Relaxed structures: Co2PdNi

Films of Co2PdNi with (110) faces were cut to different thicknesses. Each has the bulk's composition, and bare surfaces. Indices refer to the conventional cell of the ordered crystal (Pmmm). On the tetragonal axes of the simpler crystal in which Ni and Pd aren't told apart, (110) is of the type {101}. The in-plane lattice was held at the bulk's, and all atoms relaxed.

Co2PdNi (Pmmm), spin-polarized, relaxed in PBEsol (VASP):
{"group": "Pmmm", "cell": {"a": 2.545, "b": 3.583, "c": 5.073}, "sites": [["Co", "2q", 0, 0, 0.2715], ["Ni", "1h", 0.5, 0.5, 0.5], ["Pd", "1f", 0.5, 0.5, 0]]}

The (110) surface of Co2PdNi (Pmmm), 4.2 Å film, spin-polarized, relaxed in PBEsol (VASP):
8
Lattice="5.0734 0 0 0 4.3954 0 0 0 15.0756" pbc="T T F"
Pd 0 0.74 6.412
Ni 2.537 0.726 6.561
Co 1.363 2.896 6.602
Co 3.71 2.896 6.602
Co 1.363 1.466 8.474
Co 3.71 1.466 8.474
Ni 2.537 3.636 8.515
Pd 0 3.623 8.664

The (110) surface of Co2PdNi (Pmmm), 6.2 Å film, spin-polarized, relaxed in PBEsol (VASP):
12
Lattice="5.0734 0 0 0 4.3954 0 0 0 17.1511" pbc="T T F"
Pd 0 0.743 6.425
Ni 2.537 0.701 6.61
Co 1.377 2.869 6.578
Co 3.696 2.869 6.578
Co 1.335 1.443 8.576
Co 3.739 1.443 8.576
Pd 0 3.641 8.576
Ni 2.537 3.641 8.576
Ni 2.537 2.185 10.542
Co 1.377 0.017 10.573
Co 3.696 0.017 10.573
Pd 0 2.143 10.726

The (110) surface of Co2PdNi (Pmmm), 8.3 Å film, spin-polarized, relaxed in PBEsol (VASP):
16
Lattice="5.0734 0 0 0 4.3954 0 0 0 19.2267" pbc="T T F"
Pd 0 0.743 6.409
Ni 2.537 0.679 6.592
Co 1.383 2.867 6.595
Co 3.69 2.867 6.595
Co 1.356 1.46 8.521
Co 3.717 1.46 8.521
Pd 0 3.676 8.585
Ni 2.537 3.651 8.624
Pd 0 2.129 10.642
Ni 2.537 2.154 10.603
Co 1.356 4.345 10.706
Co 3.717 4.345 10.706
Ni 2.537 0.731 12.634
Co 1.383 2.938 12.632
Co 3.69 2.938 12.632
Pd 0 0.667 12.818
